Relaxed structures: Mg4Ag3In

One point defect at a time was put into Mg4Ag3In: Ag vacancy (site 2 of 3); In vacancy. The perfect cell has 64 atoms. Its lattice was held, and the atoms relaxed.

A neutral Ag vacancy (site 2 of 3) in Mg4Ag3In (P4/mmm), 64-atom cell, relaxed in r2SCAN:
{"group": "I4/mmm", "cell": {"a": 13.146, "c": 14.103}, "sites": [["Ag", "2a", 0, 0, 0], ["Ag", "4c", 0, 0.5, 0], ["Ag", "4d", 0, 0.5, 0.25], ["Ag", "4e", 0, 0, 0.2529], ["Ag", "8f", 0.25, 0.25, 0.25], ["Ag", "8h", 0.2487, 0.2487, 0], ["Ag", "16n", 0, 0.2484, 0.2524], ["In", "8i", 0, 0.2491, 0], ["In", "8j", 0, 0.2534, 0.5], ["Mg", "16m", 0.1246, 0.1246, 0.1332], ["Mg", "16m", 0.1247, 0.1247, 0.3717], ["Mg", "32o", 0.1241, 0.3739, 0.1328]]}

A neutral Ag vacancy (site 2 of 3) in Mg4Ag3In (P4/mmm), 64-atom cell, relaxed in PBEsol:
{"group": "I4/mmm", "cell": {"a": 13.055, "c": 14.052}, "sites": [["Ag", "2a", 0, 0, 0], ["Ag", "4c", 0, 0.5, 0], ["Ag", "4d", 0, 0.5, 0.25], ["Ag", "4e", 0, 0, 0.2525], ["Ag", "8f", 0.25, 0.25, 0.25], ["Ag", "8h", 0.2488, 0.2488, 0], ["Ag", "16n", 0, 0.2482, 0.2525], ["In", "8i", 0, 0.2492, 0], ["In", "8j", 0, 0.2544, 0.5], ["Mg", "16m", 0.1245, 0.1245, 0.3717], ["Mg", "16m", 0.1246, 0.1246, 0.1334], ["Mg", "32o", 0.124, 0.3738, 0.1333]]}

A neutral In vacancy in Mg4Ag3In (P4/mmm), 64-atom cell, relaxed in r2SCAN:
{"group": "I4/mmm", "cell": {"a": 13.146, "c": 14.103}, "sites": [["Ag", "4d", 0, 0.5, 0.25], ["Ag", "4e", 0, 0, 0.2395], ["Ag", "8f", 0.25, 0.25, 0.25], ["Ag", "8i", 0, 0.2589, 0], ["Ag", "8j", 0, 0.245, 0.5], ["Ag", "16n", 0, 0.2469, 0.2416], ["In", "2b", 0, 0, 0.5], ["In", "4c", 0, 0.5, 0], ["In", "8h", 0.2451, 0.2451, 0.5], ["Mg", "16m", 0.122, 0.122, 0.1187], ["Mg", "16m", 0.1231, 0.1231, 0.3621], ["Mg", "32o", 0.1227, 0.3718, 0.3669]]}

A neutral In vacancy in Mg4Ag3In (P4/mmm), 64-atom cell, relaxed in PBEsol:
{"group": "I4/mmm", "cell": {"a": 13.055, "c": 14.052}, "sites": [["Ag", "4d", 0, 0.5, 0.25], ["Ag", "4e", 0, 0, 0.2392], ["Ag", "8f", 0.25, 0.25, 0.25], ["Ag", "8i", 0, 0.2608, 0], ["Ag", "8j", 0, 0.2442, 0.5], ["Ag", "16n", 0, 0.2467, 0.2404], ["In", "2b", 0, 0, 0.5], ["In", "4c", 0, 0.5, 0], ["In", "8h", 0.2441, 0.2441, 0.5], ["Mg", "16m", 0.1218, 0.1218, 0.1175], ["Mg", "16m", 0.1228, 0.1228, 0.3612], ["Mg", "32o", 0.1223, 0.3713, 0.3667]]}
